Na2LiCrO3 (P42/mnm)

The starting structure is that of Li3CuO3 (P42/mnm), with Cu replaced by Cr, and the Li on one of its sites replaced by Na.

VASP relaxed the atoms and the lattice in PBE+U, with PBE PAW potentials (Li_sv, O, Na_pv, Cr_pv), a 520 eV cutoff, Gaussian smearing of 0.05 eV, U = 3.7 eV on Cr d and 3×3×5 k-points along the computed cell's own vectors. r2SCAN was run once at that geometry, with no U, from the same starting spins. Its potential for Cr has the 3p shell in the core. The spins are collinear and spin–orbit coupling is left out, so no moment has an orbital part. An atom's moment is the part within a sphere round it, so the atoms' moments needn't add up to the cell's. In a test, such moments on V to Ni lay typically 0.2 to 0.4 μB from measured ordered moments. In a test, a search of spin orders like the one below ended with antiparallel spins for three in four known antiferromagnets, and with parallel ones for seven in eight ferromagnets.

Computing times, on virtual CPUs of a shared Intel Xeon server
Method | k-points | Work | Runs | Total CPU time
PBE+U (VASP) | 3×3×5 | 1 cell of 28 atoms, relaxed | 6 | 1.9 h
r2SCAN (VASP) | 3×3×5 | 1 cell of 28 atoms, fixed geometry | 1 | 64 min
A total includes any relaxation, mostly from another method's geometry, and further runs for band edges, spin states, other properties or references, whose cells and meshes can differ.

A machine-learned potential finds that the relaxed structure, once disturbed, distorts and gains about 9 meV per atom or more. The PBE+U formation energy is against the pure elements, each relaxed by the same method but with no U on Cr. It includes the fitted corrections of Wang et al. (2021) that the Materials Project uses: −0.687 eV for each O and −1.999 eV for each Cr. In a test on known compounds, such values lay typically 0.05 eV per atom from measured enthalpies, and over 0.18 in one case of ten. It doesn't show whether the crystal is stable against other compounds.

Net spin moment of the 28-atom cell: PBE+U gives 0.00 μB, r2SCAN gives 0.00 μB
Formation energy: PBE+U gives −1.827 eV/atom
Volume: PBE+U gives 13.28 Å³ per atom

In PBE+U the state given has antiparallel spins that cancel, and a gap at the computed k-points. Its spins started with sizes of 4 μB on Cr. The crystal was first relaxed from a start with parallel spins, and two other patterns of signs were then tried at that geometry. The lower lay 11 meV per atom of Cr below the first state, so it was relaxed in its turn and is the one given. The first had parallel spins, with a net moment of 12.00 μB for this cell. An order that wasn't tried may lie lower. The relaxation kept the symmetry of the atoms and their starting spins. Any distortions of under 0.02 Å were then averaged out.

The crystal is tetragonal (P42/mnm). Its 28-atom cell in fractional coordinates:
a, b, c = 9.124, 9.124, 4.466 Å; α, β, γ = 90°, 90°, 90°
Li 0.3246 0.6754 0.5
Li 0.8246 0.8246 0
Li 0.6754 0.3246 0.5
Li 0.1754 0.1754 0
O 0.6013 0.3987 0
O 0.8987 0.8987 0.5
O 0.3987 0.6013 0
O 0.1013 0.1013 0.5
O 0.3834 0.1773 0
O 0.6773 0.1166 0.5
O 0.3227 0.8834 0.5
O 0.6166 0.8227 0
O 0.1166 0.6773 0.5
O 0.8834 0.3227 0.5
O 0.1773 0.3834 0
O 0.8227 0.6166 0
Na 0.1225 0.6212 0
Na 0.1212 0.3775 0.5
Na 0.8788 0.6225 0.5
Na 0.8775 0.3788 0
Na 0.3775 0.1212 0.5
Na 0.6225 0.8788 0.5
Na 0.6212 0.1225 0
Na 0.3788 0.8775 0
Cr 0.6165 0.6165 0
Cr 0.1165 0.8835 0.5
Cr 0.8835 0.1165 0.5
Cr 0.3835 0.3835 0

Spin moments in μB, in the same order of atoms:
PBE+U: 0.00 0.00 0.00 0.00 0.00 0.00 0.00 0.00 0.04 0.04 −0.04 −0.04 −0.04 0.04 0.04 −0.04 0.00 0.00 0.00 0.00 0.00 0.00 0.00 0.00 2.88 2.88 −2.88 −2.88
r2SCAN: 0.00 0.00 0.00 0.00 0.00 0.00 0.00 0.00 0.04 0.03 −0.03 −0.04 −0.04 0.04 0.03 −0.03 0.00 0.00 0.00 0.00 0.00 0.00 0.00 0.00 2.80 2.80 −2.80 −2.80